Relaxed structures: Cu2Al2SSe3

In Cu2Al2SSe3, every Cu atom was replaced by Li or Au. Each began in the structure of Cu2Al2SSe3, and the atoms and the lattice relaxed within its symmetry.

Cu2Al2SSe3 (C2), relaxed in rVV10+U (our DFT code):
{"group": "C2", "cell": {"a": 12.338, "b": 5.641, "c": 5.625, "beta": 116.69}, "sites": [["Al", "4c", 0.1226, 0.4786, 0.3791], ["Cu", "4c", 0.1187, 0.9983, 0.8542], ["S", "2b", 0, 0.2524, 0.5], ["Se", "2a", 0, 0.7273, 0], ["Se", "4c", 0.2498, 0.2335, 0.2545]]}

Cu2Al2SSe3 (C2), relaxed in rSCAN (GPAW):
{"group": "C2", "cell": {"a": 12.177, "b": 5.52, "c": 5.517, "beta": 116.56}, "sites": [["Al", "4c", 0.1226, 0.4785, 0.3787], ["Cu", "4c", 0.118, 0.9992, 0.8521], ["S", "2b", 0, 0.2469, 0.5], ["Se", "2a", 0, 0.7317, 0], ["Se", "4c", 0.2499, 0.2333, 0.2505]]}

Cu2Al2SSe3 (C2), relaxed in r2SCAN50 (our DFT code):
{"group": "C2", "cell": {"a": 12.098, "b": 5.571, "c": 5.548, "beta": 116.82}, "sites": [["Al", "4c", 0.1227, 0.4795, 0.3788], ["Cu", "4c", 0.119, 0.9978, 0.8558], ["S", "2b", 0, 0.2558, 0.5], ["Se", "2a", 0, 0.723, 0], ["Se", "4c", 0.2498, 0.2336, 0.2588]]}

Cu2Al2SSe3 (C2), relaxed in LDA (SIESTA):
{"group": "C2", "cell": {"a": 12.098, "b": 5.446, "c": 5.446, "beta": 116.32}, "sites": [["Al", "4c", 0.1226, 0.4781, 0.3783], ["Cu", "4c", 0.1171, 0.0004, 0.8478], ["S", "2b", 0, 0.2418, 0.5], ["Se", "2a", 0, 0.7381, 0], ["Se", "4c", 0.2496, 0.2319, 0.2442]]}

Li2Al2SSe3 (C2), relaxed in rVV10+U (our DFT code):
{"group": "C2", "cell": {"a": 12.134, "b": 5.834, "c": 5.768, "beta": 117.66}, "sites": [["Al", "4c", 0.1229, 0.4797, 0.3792], ["Li", "4c", 0.1179, 0.998, 0.8554], ["S", "2b", 0, 0.2641, 0.5], ["Se", "2a", 0, 0.7154, 0], ["Se", "4c", 0.2498, 0.2329, 0.2634]]}

Li2Al2SSe3 (C2), relaxed in rSCAN (GPAW):
{"group": "C2", "cell": {"a": 12.011, "b": 5.832, "c": 5.774, "beta": 118.0}, "sites": [["Al", "4c", 0.1228, 0.4804, 0.3788], ["Li", "4c", 0.1187, 0.9972, 0.8579], ["S", "2b", 0, 0.2692, 0.5], ["Se", "2a", 0, 0.7097, 0], ["Se", "4c", 0.2499, 0.2333, 0.2702]]}

Li2Al2SSe3 (C2), relaxed in r2SCAN50 (our DFT code):
{"group": "C2", "cell": {"a": 11.932, "b": 5.784, "c": 5.727, "beta": 117.95}, "sites": [["Al", "4c", 0.1228, 0.4805, 0.3789], ["Li", "4c", 0.1189, 0.9971, 0.8586], ["S", "2b", 0, 0.2689, 0.5], ["Se", "2a", 0, 0.7096, 0], ["Se", "4c", 0.2499, 0.2335, 0.2704]]}

Au2Al2SSe3 (C2), relaxed in rVV10+U (our DFT code):
{"group": "C2", "cell": {"a": 12.071, "b": 6.072, "c": 6.055, "beta": 119.93}, "sites": [["Al", "4c", 0.1252, 0.5076, 0.8967], ["Au", "4c", 0.1325, 0.0031, 0.5494], ["S", "2b", 0, 0.6842, 0.5], ["Se", "2a", 0, 0.2697, 0], ["Se", "4c", 0.2239, 0.8121, 0.2003]]}

Au2Al2SSe3 (C2), relaxed in rSCAN (GPAW):
{"group": "C2", "cell": {"a": 11.99, "b": 6.027, "c": 5.985, "beta": 119.62}, "sites": [["Al", "4c", 0.125, 0.5091, 0.8944], ["Au", "4c", 0.1313, 0.0022, 0.5476], ["S", "2b", 0, 0.6848, 0.5], ["Se", "2a", 0, 0.2767, 0], ["Se", "4c", 0.2263, 0.8077, 0.1996]]}

Au2Al2SSe3 (C2), relaxed in r2SCAN50 (our DFT code):
{"group": "C2", "cell": {"a": 12.095, "b": 5.915, "c": 5.875, "beta": 118.92}, "sites": [["Al", "4c", 0.1236, 0.5094, 0.888], ["Au", "4c", 0.1267, 0.006, 0.5177], ["S", "2b", 0, 0.6901, 0.5], ["Se", "2a", 0, 0.2779, 0], ["Se", "4c", 0.2309, 0.8003, 0.2009]]}

Au2Al2SSe3 (C2), relaxed in LDA (SIESTA):
{"group": "C2", "cell": {"a": 11.791, "b": 5.854, "c": 5.703, "beta": 117.18}, "sites": [["Al", "4c", 0.1296, 0.4991, 0.3574], ["Au", "4c", 0.1173, 0.9838, 0.7394], ["S", "2b", 0, 0.3137, 0.5], ["Se", "2a", 0, 0.745, 0], ["Se", "4c", 0.2259, 0.1881, 0.2409]]}
